Relaxed structures: BaNiF6

The outermost plane of F on both faces of a (11-20) film of BaNiF6 was replaced by Cl or Br. The film has 24 atoms in its cell. They relaxed, at the in-plane lattice that an earlier step gave it.

A (11-20) film of BaNiF6, about 11 Å thick, relaxed in PBEsol:
24
Lattice="4.8111 0 0 -1.5051 6.0652 0 0 0 22.7913" pbc="T T F"
F 3.502 0.666 6.49
F -0.196 5.399 6.49
Ni 2.406 0 7.704
F 1.601 1.605 7.689
F 1.705 4.46 7.689
Ba -0.753 3.033 7.836
F 3.522 0.634 8.97
F -0.216 5.431 8.97
F 0.519 2.436 10.16
F 2.787 3.629 10.16
Ba 0 0 11.396
F 2.401 1.417 11.396
Ni 1.653 3.033 11.396
F 0.905 4.648 11.396
F 0.519 2.436 12.631
F 2.787 3.629 12.631
F 3.522 0.634 13.821
F -0.216 5.431 13.821
Ba -0.753 3.033 14.955
Ni 2.406 0 15.087
F 1.601 1.605 15.103
F 1.705 4.46 15.103
F 3.502 0.666 16.301
F -0.196 5.399 16.301

A (11-20) film of BaNiF6, about 11 Å thick, relaxed in r2SCAN:
24
Lattice="4.8111 0 0 -1.5051 6.0652 0 0 0 22.7913" pbc="T T F"
F 3.502 0.647 6.482
F -0.196 5.418 6.482
Ni 2.406 0 7.695
F 1.604 1.598 7.682
F 1.702 4.467 7.682
Ba -0.753 3.033 7.812
F 3.52 0.619 8.961
F -0.214 5.447 8.961
F 0.524 2.447 10.159
F 2.782 3.618 10.159
Ba 0 0 11.396
F 2.406 1.427 11.396
Ni 1.653 3.033 11.396
F 0.9 4.638 11.396
F 0.524 2.447 12.632
F 2.782 3.618 12.632
F 3.52 0.619 13.831
F -0.214 5.447 13.831
Ba -0.753 3.033 14.979
Ni 2.406 0 15.096
F 1.604 1.598 15.109
F 1.702 4.467 15.109
F 3.502 0.647 16.309
F -0.196 5.418 16.309

A (11-20) film of BaNiF6, about 11 Å thick, with Cl for the outermost F, spin-polarized, relaxed in PBEsol:
24
Lattice="4.8111 0 0 -1.5051 6.0652 0 0 0 22.8113" pbc="T T F"
Cl 3.634 0.207 5.52
Cl -0.328 5.858 5.52
Ni 2.406 0 7.508
F 1.798 1.72 7.471
F 1.508 4.345 7.471
Ba -0.753 3.033 8.062
F 3.642 0.567 8.786
F -0.336 5.498 8.786
F 0.539 2.345 10.147
F 2.767 3.72 10.147
Ba 0 0 11.406
F 2.489 1.456 11.406
Ni 1.653 3.033 11.406
F 0.817 4.609 11.406
F 0.539 2.345 12.664
F 2.767 3.72 12.664
F 3.642 0.567 14.025
F -0.336 5.498 14.025
Ba -0.753 3.033 14.749
Ni 2.406 0 15.303
F 1.798 1.72 15.341
F 1.508 4.345 15.341
Cl 3.634 0.207 17.291
Cl -0.328 5.858 17.291

A (11-20) film of BaNiF6, about 11 Å thick, with Cl for the outermost F, spin-polarized, relaxed in r2SCAN:
24
Lattice="4.8111 0 0 -1.5051 6.0652 0 0 0 22.8113" pbc="T T F"
Cl 3.631 0.196 5.462
Cl -0.325 5.869 5.462
F 1.74 1.718 7.54
F 1.566 4.348 7.54
Ni 2.406 0 7.628
Ba -0.753 3.033 7.968
F 3.659 0.625 8.875
F -0.353 5.44 8.875
F 0.544 2.415 10.173
F 2.762 3.65 10.173
Ba 0 0 11.406
F 2.445 1.445 11.406
Ni 1.653 3.033 11.406
F 0.861 4.62 11.406
F 0.544 2.415 12.638
F 2.762 3.65 12.638
F 3.659 0.625 13.936
F -0.353 5.44 13.936
Ba -0.753 3.033 14.844
Ni 2.406 0 15.183
F 1.74 1.718 15.272
F 1.566 4.348 15.272
Cl 3.631 0.196 17.349
Cl -0.325 5.869 17.349

A (11-20) film of BaNiF6, about 11 Å thick, with Br for the outermost F, spin-polarized, relaxed in PBEsol:
24
Lattice="4.8111 0 0 -1.5051 6.0652 0 0 0 22.8113" pbc="T T F"
Br 3.899 0.71 5.333
Br -0.593 5.355 5.333
F 1.86 1.739 7.067
F 1.446 4.326 7.067
Ni 2.406 0 7.565
Ba -0.753 3.033 8.095
F 3.652 0.617 8.803
F -0.346 5.448 8.803
F 0.562 2.306 10.111
F 2.744 3.759 10.111
Ba 0 0 11.406
F 2.527 1.48 11.406
Ni 1.653 3.033 11.406
F 0.779 4.586 11.406
F 0.562 2.306 12.701
F 2.744 3.759 12.701
F 3.652 0.617 14.009
F -0.346 5.448 14.009
Ba -0.753 3.033 14.716
Ni 2.406 0 15.246
F 1.86 1.739 15.744
F 1.446 4.326 15.744
Br 3.899 0.71 17.479
Br -0.593 5.355 17.479

A (11-20) film of BaNiF6, about 11 Å thick, with Br for the outermost F, spin-polarized, relaxed in r2SCAN:
24
Lattice="4.8111 0 0 -1.5051 6.0652 0 0 0 22.8113" pbc="T T F"
Br 3.982 0.791 5.07
Br -0.676 5.274 5.07
F 1.799 1.688 7.075
F 1.507 4.377 7.075
Ni 2.406 0 7.629
Ba -0.753 3.033 8.045
F 3.668 0.636 8.824
F -0.362 5.43 8.824
F 0.559 2.334 10.108
F 2.747 3.731 10.108
Ba 0 0 11.406
F 2.506 1.474 11.406
Ni 1.653 3.033 11.406
F 0.801 4.591 11.406
F 0.559 2.334 12.703
F 2.747 3.731 12.703
F 3.668 0.636 13.987
F -0.362 5.43 13.987
Ba -0.753 3.033 14.766
Ni 2.406 0 15.183
F 1.799 1.688 15.736
F 1.507 4.377 15.736
Br 3.982 0.791 17.741
Br -0.676 5.274 17.741
